PdCoNi2 (F-43m)

This crystal was modelled from FeCoNi2 (F-43m; itself made from Ni3Fe by substitution) by replacing Fe by Mn, then replacing Mn by Pd.

How was it computed?
PBEsol: plane-wave DFT (GPAW), gave the structure
PET-OMat-S: machine-learned potential, relaxed for itself
r2SCAN: meta-GGA DFT (VASP), at the PBEsol geometry

Computing times, on virtual CPUs of a shared server
Method | k-points | One run
PBEsol (GPAW) | 11×11×11 | 2.1 min on 4 CPUs
r2SCAN (VASP) | 11×11×11 | not given
PET-OMat-S | n/a | under 1 s on 1 CPU
One run is the wall time to compute the 4-atom cell from scratch, at fixed geometry with those k-points, plus any analysis of its bands, orbitals and charges, which differs between methods.

A machine-learned potential finds that this structure, once disturbed, distorts and gains at least 115 meV per atom. The density of states is a broadened average over interpolated bands, and can be 20% or more from the value at the Fermi level itself. The Fermi velocity is from interpolated bands, which at times puts it 10 to 20% too low. The spins were started parallel, and another order may lie lower.

What does the calculation predict?
Formation energy (eV/atom): PBEsol gives 0.171, PET-OMat-S gives 0.156
Spin moment per atom (μB): PBEsol gives 0.85, r2SCAN gives 0.91
Volume per atom (Å³): PBEsol gives 11.77, PET-OMat-S gives 12.20
Density of states at E_F (states/eV per atom): PBEsol gives 1.36, r2SCAN gives 0.82
Highest phonon at Γ (cm⁻¹): PET-OMat-S gives 226
Mean Fermi velocity (10⁵ m/s): PBEsol gives 2.2, r2SCAN gives 3.5

It has no band gap in PBEsol, and the states at the Fermi level are mainly Ni d and Co d.

What is known of its stability?
At 0 K, PBEsol in the program VASP finds it unstable against strain. In PBEsol it is unstable against its elements.

Where are the atoms?
The crystal is cubic (F-43m). Its primitive cell in extended XYZ format, in Å:
4
Lattice="0 2.8662 2.8662 2.8662 0 2.8662 2.8662 2.8662 0" pbc="T T T"
Pd 0 0 0
Co 1.433 1.433 1.433
Ni 4.299 4.299 4.299
Ni 2.866 2.866 2.866